Relaxed structures: MnS2

The crystal structure of MnS2 was changed from pyrite to Pnnm, R-3m or Fd-3m. The composition was held, and the atoms and the lattice relaxed within each structure's symmetry.

MnS2 (Pa-3), spin-polarized, relaxed in rev-vdW-DF2 (VASP):
{"group": "Pa-3", "cell": {"a": 5.496}, "sites": [["Mn", "4a", 0, 0, 0], ["S", "8c", 0.1196, 0.6196, 0.8804]]}

MnS2 (Pnnm), spin-polarized, not the ground state, relaxed in rev-vdW-DF2 (VASP):
{"group": "Pnnm", "cell": {"a": 4.673, "b": 5.534, "c": 3.222}, "sites": [["Mn", "2a", 0, 0, 0], ["S", "4g", 0.1973, 0.3675, 0]]}

MnS2 (R-3m), spin-polarized, relaxed in rev-vdW-DF2 (VASP):
{"group": "R-3m", "cell": {"a": 3.267, "c": 18.51}, "sites": [["Mn", "3a", 0, 0, 0], ["S", "6c", 0, 0, 0.4062]]}

MnS2 (Fd-3m), spin-polarized, relaxed in rev-vdW-DF2 (VASP):
{"group": "Fd-3m", "origin": 2, "cell": {"a": 9.426}, "sites": [["Mn", "16d", 0, 0, 0.5], ["S", "32e", 0.0037, 0.0037, 0.7463]]}
